Trigonal PbSiN2 from first principles

PbSiN2 was derived from PbTiN2 (R-3m; itself made from ScN by substitution) by replacing Ti by Si.

We optimised the atoms and lattice with plane-wave PBEsol in GPAW, keeping the symmetry. For comparison we relaxed it with the machine-learned potential PET-MAD-S 1.6.

Computing times, on virtual CPUs of a shared server
Method | k-points | One run
PBEsol (GPAW) | 13×13×13 | 6.9 min on 8 CPUs
PET-MAD-S 1.6 | n/a | under 1 s on 1 CPU
One run is the wall time to compute the 4-atom cell from scratch, at fixed geometry with those k-points, plus any analysis of its bands, orbitals and charges, which differs between methods.

A machine-learned potential finds that this structure, once disturbed, distorts and gains at least 201 meV per atom. The density of states is a broadened average over interpolated bands, and can be 20% or more from the value at the Fermi level itself. The Fermi velocity is from interpolated bands, which at times puts it 10 to 20% too low.

data_PbSiN2
_symmetry_space_group_name_H-M 'R-3m'
_symmetry_Int_Tables_number 166
_cell_length_a 2.992
_cell_length_b 2.992
_cell_length_c 18.146
_cell_angle_alpha 90
_cell_angle_beta 90
_cell_angle_gamma 120
loop_
_atom_site_label
_atom_site_fract_x
_atom_site_fract_y
_atom_site_fract_z
N1 0 0 0.2816
Si1 0 0 0
Pb1 0 0 0.5

Property | PBEsol | PET-MAD-S 1.6
Formation energy (eV/atom) | 0.028 | 0.096
Volume per atom (Å³) | 11.72 | 11.80
Bulk modulus (GPa) | n/a | 171
Density of states at E_F (states/eV per atom) | 0.23 | n/a
Mean Fermi velocity (10⁵ m/s) | 6.2 | n/a

It has no band gap in PBEsol. In Quantum ESPRESSO, PBEsol gives a formation energy of −0.020 eV/atom.

At 0 K, PET-MAD-S 1.6 finds it unstable, with imaginary vibration at the zone centre (down to 44i cm⁻¹). In PBEsol it is unstable against its elements.